Relaxed structures: Tl4ZrTe4

Films of Tl4ZrTe4 with (110) faces were cut to different thicknesses. Each has the bulk's composition, and bare surfaces. Indices refer to the conventional cell of the ordered crystal (C2/m). The in-plane lattice was held at the bulk's, and all atoms relaxed.

Tl4ZrTe4 (C2/m), relaxed in PBEsol:
{"group": "C2/m", "cell": {"a": 14.485, "b": 4.278, "c": 10.972, "beta": 121.47}, "sites": [["Te", "4i", 0.1093, 0.5, 0.9405], ["Te", "4i", 0.1741, 0, 0.2951], ["Tl", "4i", 0.0779, 0.5, 0.4053], ["Tl", "4i", 0.1788, 0, 0.7541], ["Zr", "2a", 0, 0, 0]]}

Tl4ZrTe4 (C2/m), relaxed in r2SCAN:
{"group": "C2/m", "cell": {"a": 15.018, "b": 4.356, "c": 11.262, "beta": 121.68}, "sites": [["Te", "4i", 0.1051, 0.5, 0.9401], ["Te", "4i", 0.1716, 0, 0.2912], ["Tl", "4i", 0.0807, 0.5, 0.4024], ["Tl", "4i", 0.186, 0, 0.7604], ["Zr", "2a", 0, 0, 0]]}

The (110) surface of Tl4ZrTe4 (C2/m), 4.0 Å film, relaxed in HSE06:
9
Lattice="7.9384 0.0042 0 -2.1554 9.7919 0 0 0 16.4122" pbc="T T F"
Tl 0.421 9.68 6.294
Te 0.947 2.312 7.509
Tl 3.546 6.273 7.538
Te 6.011 8.167 7.802
Zr 6.665 0.727 8.206
Te 5.163 3.078 8.61
Tl -0.31 4.968 8.874
Te 2.29 8.929 8.903
Tl 2.816 1.561 10.118

The (110) surface of Tl4ZrTe4 (C2/m), 4.0 Å film, relaxed in PBEsol:
9
Lattice="7.5516 -0.0013 0 -2.057 9.498 0 0 0 16.4122" pbc="T T F"
Tl 2.857 0.035 6.524
Te 0.792 2.35 7.118
Tl 3.377 5.992 7.62
Te -1.677 7.922 7.685
Zr 6.34 0.7 8.206
Te 4.748 2.977 8.727
Tl -0.306 4.908 8.792
Te 2.279 8.55 9.295
Tl 2.271 1.367 9.888

The (110) surface of Tl4ZrTe4 (C2/m), 4.0 Å film, relaxed in r2SCAN:
9
Lattice="7.8168 -0.0031 0 -2.1315 9.7275 0 0 0 16.4122" pbc="T T F"
Tl 0.523 9.579 6.345
Te 0.926 2.31 7.35
Tl 3.426 6.159 7.609
Te 5.914 8.067 7.733
Zr 6.562 0.716 8.206
Te 5.079 3.092 8.679
Tl -0.25 5.002 8.804
Te 2.25 8.852 9.063
Tl 2.653 1.583 10.067

The (110) surface of Tl4ZrTe4 (C2/m), 8.1 Å film, relaxed in HSE06:
18
Lattice="7.9384 0.0042 0 -2.1554 9.7919 0 0 0 20.4549" pbc="T T F"
Te 1.092 1.56 6.742
Tl 3.511 5.61 6.728
Tl 0.038 8.532 7.141
Te 5.548 3.279 7.309
Te 5.09 7.949 8.343
Zr 6.888 0.996 8.365
Tl 2.729 3.101 9.14
Te 4.187 0.311 9.642
Tl -1.014 4.843 9.631
Te -0.068 1.86 10.813
Tl 2.976 7.12 10.824
Tl -0.766 8.862 11.315
Zr 5.168 1.18 12.09
Te 4.811 4.018 12.112
Te 4.353 8.688 13.146
Tl 1.925 3.431 13.314
Te 3.026 0.612 13.713
Tl 6.39 6.357 13.727

The (110) surface of Tl4ZrTe4 (C2/m), 8.1 Å film, relaxed in PBEsol:
18
Lattice="7.5516 -0.0013 0 -2.057 9.498 0 0 0 20.4549" pbc="T T F"
Te 1.229 1.486 6.836
Tl 2.953 5.31 6.996
Te 5.325 3.263 7.329
Tl 0.117 8.111 7.281
Zr 6.585 0.971 8.388
Te 4.761 7.611 8.397
Tl 2.661 3.124 9.339
Te 3.918 0.298 9.61
Tl -0.812 4.822 9.595
Te -0.002 1.805 10.845
Tl 2.671 6.779 10.86
Tl -0.802 8.477 11.116
Zr 4.883 1.131 12.067
Te 4.65 3.989 12.058
Te 4.086 8.337 13.126
Tl 1.742 3.49 13.174
Tl -1.094 6.291 13.459
Te 2.687 0.618 13.619

The (110) surface of Tl4ZrTe4 (C2/m), 8.1 Å film, relaxed in r2SCAN:
18
Lattice="7.8168 -0.0031 0 -2.1315 9.7275 0 0 0 20.4549" pbc="T T F"
Te 1.175 1.475 6.731
Tl 3.291 5.523 6.846
Tl 0.09 8.356 7.213
Te 5.529 3.32 7.303
Zr 6.805 0.993 8.343
Te 4.973 7.849 8.35
Tl 2.694 3.118 9.159
Te 4.089 0.319 9.641
Tl -0.925 4.895 9.639
Te -0.036 1.834 10.814
Tl 2.847 6.986 10.816
Tl -0.772 8.762 11.296
Zr 5.065 1.157 12.111
Te 4.766 4.028 12.105
Tl 1.832 3.525 13.242
Te 4.209 8.557 13.152
Tl -1.37 6.357 13.609
Te 2.878 0.678 13.724

The (110) surface of Tl4ZrTe4 (C2/m), 12.1 Å film, relaxed in HSE06:
27
Lattice="7.9384 0.0042 0 -2.1554 9.7919 0 0 0 24.4975" pbc="T T F"
Tl 3.566 5.547 6.63
Te 0.982 1.28 6.683
Te 5.591 3.198 7.15
Tl 0.107 8.434 7.398
Zr 6.767 0.941 8.391
Te 5.001 7.872 8.437
Tl 2.706 3.036 8.864
Tl -0.97 4.827 9.471
Te 4.159 0.448 9.81
Tl 2.668 7.042 10.54
Te -0.019 1.857 10.759
Tl -1.189 8.593 11.231
Te 4.584 4.162 11.551
Zr 5.392 1.449 12.249
Te 4.044 8.529 12.946
Tl 1.879 4.093 13.267
Te 2.864 1.037 13.738
Tl 5.96 5.648 13.958
Te 6.624 2.45 14.688
Tl 1.66 7.859 15.027
Tl -2.016 9.65 15.634
Zr 4.016 1.957 16.107
Te 3.627 4.818 16.061
Tl 0.582 4.252 17.099
Te 3.037 9.492 17.347
Te 1.863 1.614 17.815
Tl 5.062 7.143 17.867

The (110) surface of Tl4ZrTe4 (C2/m), 12.1 Å film, relaxed in PBEsol:
27
Lattice="7.5516 -0.0013 0 -2.057 9.498 0 0 0 24.4975" pbc="T T F"
Te 1.11 1.229 6.78
Tl 3.131 5.411 6.82
Te 5.386 3.222 7.233
Tl 0.258 8.068 7.543
Zr 6.486 0.954 8.464
Te 4.763 7.591 8.483
Tl 2.592 3.067 8.968
Tl -0.782 4.778 9.556
Te 3.901 0.435 9.833
Tl 2.459 6.661 10.518
Te 0.103 1.817 10.83
Tl -1.043 8.24 11.225
Te 4.397 4.125 11.59
Zr 5.128 1.402 12.249
Te 3.802 8.176 12.907
Tl 1.69 4.063 13.272
Te 2.601 0.988 13.667
Tl 5.74 5.641 13.979
Te 6.355 2.368 14.665
Tl 1.43 7.525 14.942
Tl -1.945 9.236 15.529
Zr 3.77 1.85 16.034
Te 3.436 4.71 16.014
Tl 0.389 4.235 16.955
Te 2.813 9.08 17.264
Te 1.594 1.576 17.718
Tl 5.068 6.89 17.678

The (110) surface of Tl4ZrTe4 (C2/m), 12.1 Å film, relaxed in r2SCAN:
27
Lattice="7.8168 -0.0031 0 -2.1315 9.7275 0 0 0 24.4975" pbc="T T F"
Te 1.069 1.22 6.67
Tl 3.396 5.492 6.666
Te 5.568 3.236 7.143
Tl 0.174 8.289 7.443
Zr 6.7 0.943 8.37
Te 4.905 7.78 8.426
Tl 2.677 3.065 8.866
Tl -0.884 4.855 9.487
Te 4.075 0.452 9.794
Tl 2.572 6.911 10.517
Te 0.033 1.832 10.763
Tl -1.143 8.473 11.232
Te 4.54 4.178 11.567
Zr 5.308 1.434 12.249
Te 3.944 8.418 12.931
Tl 1.81 4.127 13.265
Te 2.765 1.04 13.734
Tl 5.912 5.685 13.981
Te 6.541 2.416 14.704
Tl 1.551 7.744 15.01
Tl -2.01 9.535 15.631
Zr 3.916 1.926 16.127
Te 3.579 4.816 16.072
Tl 0.493 4.31 17.054
Te 2.916 9.36 17.354
Te 1.73 1.652 17.827
Tl 5.088 7.105 17.832

The (110) surface of Tl4ZrTe4 (C2/m), 16.2 Å film, relaxed in HSE06:
36
Lattice="7.9384 0.0042 0 -2.1554 9.7919 0 0 0 28.5401" pbc="T T F"
Tl 3.517 5.542 6.631
Te 0.908 1.357 6.658
Te 5.474 3.146 7.101
Tl 0.105 8.53 7.309
Zr 6.708 0.927 8.373
Te 5.032 7.88 8.401
Tl 2.635 3.017 8.866
Tl -0.961 4.789 9.343
Te 4.1 0.434 9.809
Tl 2.69 7.013 10.452
Te -0.114 1.835 10.747
Tl -1.135 8.636 11.184
Te 4.602 4.19 11.475
Zr 5.243 1.498 12.287
Te 4.02 8.557 12.861
Tl 1.725 4.029 12.976
Te 2.852 1.163 13.863
Tl 5.884 5.622 13.956
Tl 1.47 7.791 14.584
Te 6.658 2.458 14.678
Tl 5.63 9.384 15.564
Te 3.335 4.855 15.679
Zr 4.267 2.123 16.253
Te 2.752 9.223 17.065
Tl 0.551 4.772 17.356
Te 1.686 1.781 17.793
Tl 4.664 6.4 18.088
Te 5.41 3.187 18.731
Tl 0.377 8.619 19.197
Tl 6.875 0.604 19.675
Te 2.323 5.533 20.139
Zr 2.802 2.694 20.167
Tl -0.689 4.879 21.231
Te 4.036 0.475 21.439
Te 0.664 2.26 21.882
Tl 3.837 7.871 21.91

The (110) surface of Tl4ZrTe4 (C2/m), 16.2 Å film, relaxed in PBEsol:
36
Lattice="7.5516 -0.0013 0 -2.057 9.498 0 0 0 28.5401" pbc="T T F"
Te 1.063 1.337 6.797
Tl 3.098 5.413 6.891
Te 5.284 3.164 7.228
Tl 0.284 8.197 7.508
Zr 6.456 0.936 8.487
Te 4.825 7.599 8.485
Tl 2.553 3.051 9.033
Tl -0.738 4.741 9.453
Te 3.88 0.435 9.901
Tl 2.517 6.684 10.505
Te 0.034 1.776 10.865
Tl -0.96 8.254 11.232
Te 4.472 4.168 11.559
Zr 5.026 1.463 12.359
Te 3.847 8.23 12.887
Tl 1.563 4.054 12.962
Te 2.588 1.14 13.828
Tl 5.718 5.525 14.056
Tl 1.269 7.478 14.484
Te 6.456 2.365 14.712
Tl 5.424 8.948 15.578
Te 3.14 4.773 15.653
Zr 4.018 2.042 16.181
Te 2.515 8.835 16.981
Tl 0.396 4.75 17.308
Te 1.458 1.73 17.675
Tl 4.47 6.319 18.036
Te 5.165 3.07 18.639
Tl 0.173 8.263 19.087
Tl 6.492 0.454 19.507
Zr 2.588 2.568 20.053
Te 2.162 5.404 20.055
Tl -0.849 4.808 21.032
Te 3.76 0.341 21.312
Tl 3.889 7.59 21.649
Te 0.429 2.169 21.743

The (110) surface of Tl4ZrTe4 (C2/m), 16.2 Å film, relaxed in r2SCAN:
36
Lattice="7.8168 -0.0031 0 -2.1315 9.7275 0 0 0 28.5401" pbc="T T F"
Te 1.021 1.284 6.64
Tl 3.352 5.475 6.672
Te 5.473 3.181 7.089
Tl 0.183 8.369 7.37
Zr 6.659 0.924 8.345
Te 4.935 7.78 8.382
Tl 2.622 3.038 8.866
Tl -0.859 4.815 9.356
Te 4.036 0.439 9.797
Tl 2.608 6.898 10.449
Te -0.038 1.801 10.743
Tl -1.084 8.5 11.179
Te 4.586 4.21 11.491
Zr 5.181 1.485 12.286
Te 3.953 8.456 12.861
Tl 1.667 4.069 12.956
Te 2.762 1.17 13.841
Tl 5.858 5.62 13.996
Tl 1.371 7.695 14.544
Te 6.598 2.418 14.699
Tl 5.563 9.245 15.584
Te 3.276 4.859 15.679
Zr 4.18 2.102 16.255
Te 2.643 9.105 17.049
Tl 0.496 4.818 17.361
Te 1.582 1.789 17.797
Tl 4.622 6.417 18.091
Te 5.325 3.148 18.743
Tl 0.272 8.502 19.184
Tl 6.739 0.549 19.674
Zr 2.702 2.663 20.195
Te 2.294 5.535 20.159
Tl -0.771 4.949 21.17
Te 3.888 0.407 21.451
Te 0.523 2.307 21.9
Tl 3.878 7.84 21.868
